Relaxed structures: Ba2CuH6

The amount of O in Ba2CuH6 was varied, by putting it in place of one H atom (site 3 of 3) in cells of 36 and 18 atoms. In each cell the atoms and the lattice relaxed.

O substituting for H (site 3 of 3) in Ba2CuH6 (Cmce), 4.17% O, relaxed in PBEsol (VASP):
36
Lattice="7.1893 -2.8795 0.0313 -0.0017 5.6921 5.6923 -0.0007 -5.8237 5.8238" pbc="T T T"
H 3.59 -1.458 1.463
H 7.183 -4.64 1.804
H 5.629 0.085 2.77
Ba 5.23 -2.853 2.943
Ba 1.943 -0.001 2.94
Cu 7.176 -5.812 3.012
H 1.566 -2.937 2.963
H 7.183 -7.063 4.225
O 0.007 1.51 4.178
H 3.628 -4.336 4.348
H 3.573 -1.458 4.323
H 3.641 1.379 4.306
H 7.167 -4.23 4.622
Cu 0.014 -5.699 5.697
Ba 5.258 -0.11 5.713
Ba 1.96 2.742 5.702
H 5.643 2.872 5.661
H 1.576 -5.758 5.758
Ba 5.1 -5.822 5.819
Cu 7.171 -2.966 5.787
Ba 2.056 -2.917 5.767
H 5.586 -3.069 5.895
H 1.565 -0.192 5.865
H 0.014 -4.6 6.897
H 7.171 -1.814 7.043
H 3.615 1.375 7.146
H 3.643 -1.504 7.187
H 3.528 -4.405 7.263
H 0.006 -1.829 7.507
Cu 0.012 -2.941 8.637
H 1.586 -2.857 8.562
Ba 2.074 -0.06 8.594
Ba 5.128 -2.964 8.656
H 5.592 -0.128 8.685
H 3.531 -1.568 10.089
H 0.018 -1.204 10.288

O substituting for H (site 3 of 3) in Ba2CuH6 (Cmce), 8.33% O, relaxed in PBEsol (VASP) (doubtful):
18
Lattice="0 5.8186 -0.1099 0 0.1101 -5.8185 -7.0769 -2.9093 0.0549" pbc="T T T"
H -5.517 2.903 -5.777
H -1.56 -0.006 -5.722
H 0 1.242 -4.689
H -3.558 -1.354 -4.354
H -3.519 1.555 -4.409
H 0 4.078 -4.094
H -1.569 3.099 -3.051
H -5.508 0.19 -2.996
Cu 0 3 -2.965
Ba -1.96 0.143 -2.888
Ba -5.117 3.052 -2.943
O 0 1.626 -1.626
H -3.459 4.412 -1.558
H -3.618 1.502 -1.503
H 0 4.664 -1.268
Ba -5.112 -0.049 -0.059
Ba -1.965 2.86 -0.114
Cu 0 0.021 -0.045
